Relaxed structures: Sr2TiSnO6

In Sr2TiSnO6, every Sr atom was replaced by Ba or Pb. Each began in the structure of Sr2TiSnO6, and the atoms and the lattice relaxed within its symmetry.

Ba2TiSnO6 (I4/mmm), held on the lattice of Sr2TiSnO6, relaxed in PBEsol (GPAW):
{"group": "I4/mmm", "cell": {"a": 5.581, "c": 8.023}, "sites": [["Ba", "4d", 0, 0.5, 0.25], ["O", "4e", 0, 0, 0.2558], ["O", "8h", 0.244, 0.244, 0.5], ["Sn", "2a", 0, 0, 0], ["Ti", "2b", 0, 0, 0.5]]}
